Relaxed structures: HgZn3SSe3

In HgZn3SSe3, every Hg atom was replaced by Mg, Cd or Pb. Each began in the structure of HgZn3SSe3, and the atoms and the lattice relaxed within its symmetry.

HgZn3SSe3 (Cm), relaxed in r2SCAN50+SOC (our DFT code):
{"group": "Cm", "cell": {"a": 13.359, "b": 4.015, "c": 6.994, "beta": 100.06}, "sites": [["Hg", "2a", 0.2514, 0, 0.7613], ["S", "2a", 0.1867, 0, 0.0787], ["Se", "2a", 0.1799, 0.5, 0.5429], ["Se", "2a", 0.4327, 0.5, 0.3065], ["Se", "2a", 0.4498, 0, 0.8194], ["Zn", "2a", 0.0087, 0, 0.0085], ["Zn", "2a", 0.246, 0.5, 0.2392], ["Zn", "2a", 0.4947, 0, 0.4935]]}

HgZn3SSe3 (Cm), relaxed in LDA (SIESTA):
{"group": "Cm", "cell": {"a": 13.327, "b": 3.992, "c": 6.991, "beta": 100.0}, "sites": [["Hg", "2a", 0.251, 0, 0.7665], ["S", "2a", 0.1864, 0, 0.0831], ["Se", "2a", 0.1791, 0.5, 0.5398], ["Se", "2a", 0.4321, 0.5, 0.3039], ["Se", "2a", 0.4516, 0, 0.8188], ["Zn", "2a", 0.0099, 0, 0.0087], ["Zn", "2a", 0.246, 0.5, 0.2378], ["Zn", "2a", 0.494, 0, 0.4913]]}

MgZn3SSe3 (Cm), relaxed in HSE06 (our DFT code):
{"group": "Cm", "cell": {"a": 13.357, "b": 4.018, "c": 6.986, "beta": 100.07}, "sites": [["Mg", "2a", 0.2488, 0, 0.7603], ["S", "2a", 0.1877, 0, 0.0714], ["Se", "2a", 0.1838, 0.5, 0.5519], ["Se", "2a", 0.434, 0.5, 0.3068], ["Se", "2a", 0.4445, 0, 0.8177], ["Zn", "2a", 0.0087, 0, 0.0056], ["Zn", "2a", 0.2457, 0.5, 0.2404], ["Zn", "2a", 0.4968, 0, 0.496]]}

MgZn3SSe3 (Cm), relaxed in PBEsol (our DFT code):
{"group": "Cm", "cell": {"a": 13.229, "b": 3.974, "c": 6.924, "beta": 100.04}, "sites": [["Mg", "2a", 0.249, 0, 0.7609], ["S", "2a", 0.1875, 0, 0.074], ["Se", "2a", 0.1828, 0.5, 0.5492], ["Se", "2a", 0.4336, 0.5, 0.3062], ["Se", "2a", 0.446, 0, 0.8182], ["Zn", "2a", 0.0092, 0, 0.0066], ["Zn", "2a", 0.2456, 0.5, 0.2397], ["Zn", "2a", 0.4963, 0, 0.4953]]}

MgZn3SSe3 (Cm), relaxed in r2SCAN (our DFT code):
{"group": "Cm", "cell": {"a": 13.293, "b": 3.997, "c": 6.952, "beta": 100.07}, "sites": [["Mg", "2a", 0.249, 0, 0.7601], ["S", "2a", 0.1876, 0, 0.0724], ["Se", "2a", 0.1833, 0.5, 0.5508], ["Se", "2a", 0.4338, 0.5, 0.3067], ["Se", "2a", 0.4452, 0, 0.818], ["Zn", "2a", 0.0089, 0, 0.0063], ["Zn", "2a", 0.2455, 0.5, 0.2401], ["Zn", "2a", 0.4966, 0, 0.4957]]}

MgZn3SSe3 (Cm), relaxed in r2SCAN50+SOC (our DFT code):
{"group": "Cm", "cell": {"a": 13.267, "b": 3.988, "c": 6.939, "beta": 100.05}, "sites": [["Mg", "2a", 0.249, 0, 0.7601], ["S", "2a", 0.1877, 0, 0.0712], ["Se", "2a", 0.1838, 0.5, 0.5521], ["Se", "2a", 0.434, 0.5, 0.3069], ["Se", "2a", 0.4444, 0, 0.8176], ["Zn", "2a", 0.0084, 0, 0.0056], ["Zn", "2a", 0.2458, 0.5, 0.2406], ["Zn", "2a", 0.4968, 0, 0.496]]}

MgZn3SSe3 (Cm), relaxed in LDA (SIESTA):
{"group": "Cm", "cell": {"a": 13.211, "b": 3.969, "c": 6.916, "beta": 100.09}, "sites": [["Mg", "2a", 0.2489, 0, 0.761], ["S", "2a", 0.1878, 0, 0.0737], ["Se", "2a", 0.1833, 0.5, 0.5505], ["Se", "2a", 0.4335, 0.5, 0.3057], ["Se", "2a", 0.4453, 0, 0.8179], ["Zn", "2a", 0.0097, 0, 0.0065], ["Zn", "2a", 0.2453, 0.5, 0.2394], ["Zn", "2a", 0.4963, 0, 0.4952]]}

CdZn3SSe3 (Cm), relaxed in HSE06 (our DFT code) (doubtful: two programs disagree under PBEsol):
{"group": "Cm", "cell": {"a": 13.471, "b": 4.044, "c": 7.055, "beta": 100.06}, "sites": [["Cd", "2a", 0.2507, 0, 0.7611], ["S", "2a", 0.1869, 0, 0.0789], ["Se", "2a", 0.18, 0.5, 0.543], ["Se", "2a", 0.4326, 0.5, 0.3059], ["Se", "2a", 0.4499, 0, 0.8192], ["Zn", "2a", 0.0094, 0, 0.0084], ["Zn", "2a", 0.2457, 0.5, 0.2401], ["Zn", "2a", 0.495, 0, 0.4933]]}

CdZn3SSe3 (Cm), relaxed in r2SCAN50+SOC (our DFT code):
{"group": "Cm", "cell": {"a": 13.373, "b": 4.013, "c": 7.004, "beta": 100.07}, "sites": [["Cd", "2a", 0.2508, 0, 0.761], ["S", "2a", 0.1869, 0, 0.0786], ["Se", "2a", 0.1801, 0.5, 0.5434], ["Se", "2a", 0.4326, 0.5, 0.306], ["Se", "2a", 0.4497, 0, 0.819], ["Zn", "2a", 0.0091, 0, 0.0084], ["Zn", "2a", 0.2457, 0.5, 0.2403], ["Zn", "2a", 0.495, 0, 0.4933]]}

CdZn3SSe3 (Cm), relaxed in LDA (SIESTA):
{"group": "Cm", "cell": {"a": 13.289, "b": 3.986, "c": 6.962, "beta": 100.07}, "sites": [["Cd", "2a", 0.2504, 0, 0.7633], ["S", "2a", 0.1869, 0, 0.0794], ["Se", "2a", 0.1803, 0.5, 0.5431], ["Se", "2a", 0.4325, 0.5, 0.3051], ["Se", "2a", 0.4496, 0, 0.819], ["Zn", "2a", 0.0097, 0, 0.0084], ["Zn", "2a", 0.2456, 0.5, 0.2384], ["Zn", "2a", 0.4948, 0, 0.4933]]}

PbZn3SSe3 (Cm), relaxed in PBEsol (our DFT code):
{"group": "Cm", "cell": {"a": 14.241, "b": 3.993, "c": 7.097, "beta": 108.48}, "sites": [["Pb", "2a", 0.2692, 0, 0.8355], ["S", "2a", 0.172, 0, 0.1314], ["Se", "2a", 0.1796, 0.5, 0.5568], ["Se", "2a", 0.4212, 0.5, 0.257], ["Se", "2a", 0.4618, 0, 0.7694], ["Zn", "2a", 0.0056, 0, 0.976], ["Zn", "2a", 0.2434, 0.5, 0.2711], ["Zn", "2a", 0.4972, 0, 0.4528]]}

PbZn3SSe3 (Cm), relaxed in r2SCAN (our DFT code):
{"group": "Cm", "cell": {"a": 14.313, "b": 4.013, "c": 7.196, "beta": 107.56}, "sites": [["Pb", "2a", 0.2666, 0, 0.8236], ["S", "2a", 0.173, 0, 0.128], ["Se", "2a", 0.1782, 0.5, 0.5511], ["Se", "2a", 0.4221, 0.5, 0.2637], ["Se", "2a", 0.4644, 0, 0.777], ["Zn", "2a", 0.0072, 0, 0.982], ["Zn", "2a", 0.2426, 0.5, 0.2672], ["Zn", "2a", 0.4959, 0, 0.4573]]}

PbZn3SSe3 (Cm), relaxed in r2SCAN50+SOC (our DFT code):
{"group": "Cm", "cell": {"a": 14.312, "b": 3.993, "c": 7.184, "beta": 107.98}, "sites": [["Pb", "2a", 0.2665, 0, 0.8211], ["S", "2a", 0.1726, 0, 0.1278], ["Se", "2a", 0.1799, 0.5, 0.5541], ["Se", "2a", 0.4228, 0.5, 0.2641], ["Se", "2a", 0.4622, 0, 0.7752], ["Zn", "2a", 0.0064, 0, 0.9824], ["Zn", "2a", 0.2434, 0.5, 0.2663], ["Zn", "2a", 0.4962, 0, 0.459]]}

PbZn3SSe3 (Cm), relaxed in LDA (SIESTA):
{"group": "Cm", "cell": {"a": 14.302, "b": 3.996, "c": 7.035, "beta": 110.28}, "sites": [["Pb", "2a", 0.2728, 0, 0.8526], ["S", "2a", 0.1724, 0, 0.1349], ["Se", "2a", 0.1811, 0.5, 0.5661], ["Se", "2a", 0.4195, 0.5, 0.2457], ["Se", "2a", 0.4558, 0, 0.7563], ["Zn", "2a", 0.0055, 0, 0.967], ["Zn", "2a", 0.2444, 0.5, 0.2805], ["Zn", "2a", 0.4985, 0, 0.447]]}

PbZn3SSe3 (Cm), held on the lattice of HgZn3SSe3, relaxed in HSE06 (our DFT code):
{"group": "Cm", "cell": {"a": 13.482, "b": 4.049, "c": 7.063, "beta": 100.01}, "sites": [["Pb", "2a", 0.2565, 0, 0.7774], ["S", "2a", 0.1797, 0, 0.1143], ["Se", "2a", 0.1707, 0.5, 0.5287], ["Se", "2a", 0.4261, 0.5, 0.2935], ["Se", "2a", 0.4759, 0, 0.8142], ["Zn", "2a", 0.0093, 0, 0.0059], ["Zn", "2a", 0.2432, 0.5, 0.243], ["Zn", "2a", 0.4886, 0, 0.473]]}

PbZn3SSe3 (Cm), held on the lattice of HgZn3SSe3, relaxed in PBEsol (our DFT code):
{"group": "Cm", "cell": {"a": 13.335, "b": 4.0, "c": 6.989, "beta": 99.96}, "sites": [["Pb", "2a", 0.258, 0, 0.7863], ["S", "2a", 0.1771, 0, 0.1213], ["Se", "2a", 0.1718, 0.5, 0.5324], ["Se", "2a", 0.4256, 0.5, 0.2887], ["Se", "2a", 0.4773, 0, 0.8088], ["Zn", "2a", 0.0078, 0, 0.0007], ["Zn", "2a", 0.2431, 0.5, 0.2448], ["Zn", "2a", 0.4892, 0, 0.4671]]}

PbZn3SSe3 (Cm), held on the lattice of HgZn3SSe3, relaxed in r2SCAN (our DFT code):
{"group": "Cm", "cell": {"a": 13.425, "b": 4.023, "c": 7.037, "beta": 99.97}, "sites": [["Pb", "2a", 0.2573, 0, 0.7802], ["S", "2a", 0.1787, 0, 0.1168], ["Se", "2a", 0.1707, 0.5, 0.5285], ["Se", "2a", 0.4255, 0.5, 0.292], ["Se", "2a", 0.4772, 0, 0.8129], ["Zn", "2a", 0.0089, 0, 0.0049], ["Zn", "2a", 0.2429, 0.5, 0.2432], ["Zn", "2a", 0.4887, 0, 0.4715]]}

PbZn3SSe3 (Cm), held on the lattice of HgZn3SSe3, relaxed in r2SCAN50+SOC (our DFT code):
{"group": "Cm", "cell": {"a": 13.36, "b": 4.016, "c": 6.995, "beta": 100.07}, "sites": [["Pb", "2a", 0.2567, 0, 0.7855], ["S", "2a", 0.1766, 0, 0.1223], ["Se", "2a", 0.174, 0.5, 0.5364], ["Se", "2a", 0.426, 0.5, 0.2883], ["Se", "2a", 0.4756, 0, 0.8065], ["Zn", "2a", 0.0075, 0, 0.9984], ["Zn", "2a", 0.2432, 0.5, 0.2457], ["Zn", "2a", 0.4904, 0, 0.4669]]}

PbZn3SSe3 (Cm), held on the lattice of HgZn3SSe3, relaxed in LDA (SIESTA):
{"group": "Cm", "cell": {"a": 13.327, "b": 3.992, "c": 6.992, "beta": 100.0}, "sites": [["Pb", "2a", 0.2578, 0, 0.8005], ["S", "2a", 0.1731, 0, 0.1332], ["Se", "2a", 0.1763, 0.5, 0.5411], ["Se", "2a", 0.4259, 0.5, 0.2808], ["Se", "2a", 0.4734, 0, 0.7978], ["Zn", "2a", 0.0073, 0, 0.9906], ["Zn", "2a", 0.2435, 0.5, 0.2468], ["Zn", "2a", 0.4927, 0, 0.4592]]}
